Relaxed structures: WTeO6

Biaxial strain was applied to WTeO6 in the (11-20) plane. Positive strain is tensile. Indices refer to the conventional cell of the ordered crystal (P6/mmm). The atoms and the rest of the lattice relaxed, so that the only stress is the imposed one.

WTeO6 (P6/mmm), -1.2% biaxial strain in the (11-20) plane, relaxed in r2SCAN (VASP):
{"group": "Cmmm", "cell": {"a": 7.346, "b": 12.521, "c": 7.475}, "sites": [["O", "4i", 0, 0.2046, 0], ["O", "4j", 0, 0.2127, 0.5], ["O", "4l", 0, 0.5, 0.2488], ["O", "8m", 0.25, 0.25, 0.2489], ["O", "8p", 0.1946, 0.3987, 0], ["O", "8q", 0.1826, 0.3947, 0.5], ["Te", "2b", 0, 0.5, 0], ["Te", "4e", 0.25, 0.25, 0], ["W", "2c", 0, 0.5, 0.5], ["W", "4f", 0.25, 0.25, 0.5]]}

WTeO6 (P6/mmm), -1.2% biaxial strain in the (11-20) plane, relaxed in PBEsol (VASP):
{"group": "Cmmm", "cell": {"a": 7.367, "b": 12.559, "c": 7.507}, "sites": [["O", "4i", 0, 0.2024, 0], ["O", "4j", 0, 0.2135, 0.5], ["O", "4l", 0, 0.5, 0.2499], ["O", "8m", 0.25, 0.25, 0.2501], ["O", "8p", 0.1983, 0.4, 0], ["O", "8q", 0.1814, 0.3944, 0.5], ["Te", "2b", 0, 0.5, 0], ["Te", "4e", 0.25, 0.25, 0], ["W", "2c", 0, 0.5, 0.5], ["W", "4f", 0.25, 0.25, 0.5]]}

WTeO6 (P6/mmm), +1.2% biaxial strain in the (11-20) plane, relaxed in r2SCAN (VASP):
{"group": "Cmmm", "cell": {"a": 7.29, "b": 12.825, "c": 7.656}, "sites": [["O", "4i", 0, 0.2966, 0], ["O", "4j", 0, 0.2874, 0.5], ["O", "4k", 0, 0, 0.2495], ["O", "8m", 0.25, 0.25, 0.2492], ["O", "8p", 0.1935, 0.1027, 0], ["O", "8q", 0.1797, 0.1073, 0.5], ["Te", "2a", 0, 0, 0], ["Te", "4e", 0.25, 0.25, 0], ["W", "2d", 0, 0, 0.5], ["W", "4f", 0.25, 0.25, 0.5]]}

WTeO6 (P6/mmm), +1.2% biaxial strain in the (11-20) plane, relaxed in PBEsol (VASP):
{"group": "Cmmm", "cell": {"a": 7.317, "b": 12.864, "c": 7.689}, "sites": [["O", "4i", 0, 0.299, 0], ["O", "4j", 0, 0.2866, 0.5], ["O", "4k", 0, 0, 0.251], ["O", "8m", 0.25, 0.25, 0.2508], ["O", "8p", 0.1968, 0.1015, 0], ["O", "8q", 0.1786, 0.1076, 0.5], ["Te", "2a", 0, 0, 0], ["Te", "4e", 0.25, 0.25, 0], ["W", "2d", 0, 0, 0.5], ["W", "4f", 0.25, 0.25, 0.5]]}

WTeO6 (P6/mmm), +2.4% biaxial strain in the (11-20) plane, relaxed in r2SCAN (VASP):
{"group": "Cmmm", "cell": {"a": 7.266, "b": 12.977, "c": 7.747}, "sites": [["O", "4i", 0, 0.2971, 0], ["O", "4j", 0, 0.2874, 0.5], ["O", "4k", 0, 0, 0.25], ["O", "8m", 0.25, 0.25, 0.2494], ["O", "8p", 0.193, 0.1032, 0], ["O", "8q", 0.1786, 0.1081, 0.5], ["Te", "2a", 0, 0, 0], ["Te", "4e", 0.25, 0.25, 0], ["W", "2d", 0, 0, 0.5], ["W", "4f", 0.25, 0.25, 0.5]]}

WTeO6 (P6/mmm), +2.4% biaxial strain in the (11-20) plane, relaxed in PBEsol (VASP):
{"group": "Cmmm", "cell": {"a": 7.294, "b": 13.017, "c": 7.78}, "sites": [["O", "4i", 0, 0.2997, 0], ["O", "4j", 0, 0.2866, 0.5], ["O", "4k", 0, 0, 0.2517], ["O", "8m", 0.25, 0.25, 0.2511], ["O", "8p", 0.1962, 0.1022, 0], ["O", "8q", 0.1774, 0.1085, 0.5], ["Te", "2a", 0, 0, 0], ["Te", "4e", 0.25, 0.25, 0], ["W", "2d", 0, 0, 0.5], ["W", "4f", 0.25, 0.25, 0.5]]}

WTeO6 (P6/mmm), +2.4% biaxial strain in the (11-20) plane, other dimensions held, relaxed in r2SCAN (VASP):
{"group": "Cmmm", "cell": {"a": 7.317, "b": 12.977, "c": 7.747}, "sites": [["O", "4i", 0, 0.2963, 0], ["O", "4j", 0, 0.2864, 0.5], ["O", "4k", 0, 0, 0.25], ["O", "8m", 0.25, 0.25, 0.2495], ["O", "8p", 0.1927, 0.1032, 0], ["O", "8q", 0.1779, 0.1081, 0.5], ["Te", "2a", 0, 0, 0], ["Te", "4e", 0.25, 0.25, 0], ["W", "2d", 0, 0, 0.5], ["W", "4f", 0.25, 0.25, 0.5]]}

WTeO6 (P6/mmm), +2.4% biaxial strain in the (11-20) plane, other dimensions held, relaxed in PBEsol (VASP):
{"group": "Cmmm", "cell": {"a": 7.339, "b": 13.017, "c": 7.78}, "sites": [["O", "4i", 0, 0.2989, 0], ["O", "4j", 0, 0.2856, 0.5], ["O", "4k", 0, 0, 0.2517], ["O", "8m", 0.25, 0.25, 0.2512], ["O", "8p", 0.1959, 0.1021, 0], ["O", "8q", 0.1768, 0.1085, 0.5], ["Te", "2a", 0, 0, 0], ["Te", "4e", 0.25, 0.25, 0], ["W", "2d", 0, 0, 0.5], ["W", "4f", 0.25, 0.25, 0.5]]}
